Computed properties of SnGeSi4N8 (R3m)

The starting structure is that of Si3N4 (Fd-3m), with 1/6 of the Si replaced by Ge and 1/6 of the Si replaced by Sn in one ordered arrangement.

How was it computed?
PBE: plane-wave DFT (VASP), gave the structure
HSE06@PBE: hybrid DFT (GPAW), at the PBE geometry
PET-MAD-S 1.6: machine-learned potential, relaxed for itself

Computing times, on virtual CPUs of a shared server
Method | k-points | One run
PBE (VASP) | 5×5×5 | not given
rSCAN (VASP) | 5×5×5 | not given
HSE06@PBE (GPAW) | 3×3×3 | 4.1 min on 2 CPUs
PET-MAD-S 1.6 | n/a | under 1 s on 1 CPU
One run is the wall time to compute the 14-atom cell from scratch, at fixed geometry with those k-points, plus any analysis of its bands, orbitals and charges, which differs between methods.

What does the calculation predict?
Property | Method and value
Band gap (eV) | PBE gives 2.11, HSE06@PBE gives 3.43
Formation energy (eV/atom) | PBE gives −0.458, PET-MAD-S 1.6 gives −0.637
Volume per atom (Å³) | PBE gives 9.57, PET-MAD-S 1.6 gives 9.30
Bulk modulus (GPa) | PET-MAD-S 1.6 gives 260
Harmonic-mean electron mass (m_e) | PBE gives 0.301

In PBE the gap is indirect; the valence edge is mainly N p. The tight-binding model GFN1-xTB disagrees on the harmonic-mean electron mass, giving 0.478 m_e.

What is known of its stability?
At 0 K, PET-MAD-S 1.6 finds no imaginary vibration at the zone centre.

Where are the atoms?
data_SnGeSi4N8
_symmetry_space_group_name_H-M 'R3m'
_symmetry_Int_Tables_number 160
_cell_length_a 5.702
_cell_length_b 5.702
_cell_length_c 14.269
_cell_angle_alpha 90
_cell_angle_beta 90
_cell_angle_gamma 120
loop_
_atom_site_label
_atom_site_fract_x
_atom_site_fract_y
_atom_site_fract_z
N1 0.3508 0.1754 0.0543
N2 0 0 0.3808
N3 0.1694 0.3388 0.1978
N4 0 0 0.8653
Si1 0.5006 0.0011 0.1248
Si2 0 0 0.2443
Ge1 0 0 0.0044
Sn1 0 0 0.6243

Sn has 6 N at 2.08 to 2.09 Å; Ge has 4 N at 1.87 to 1.98 Å.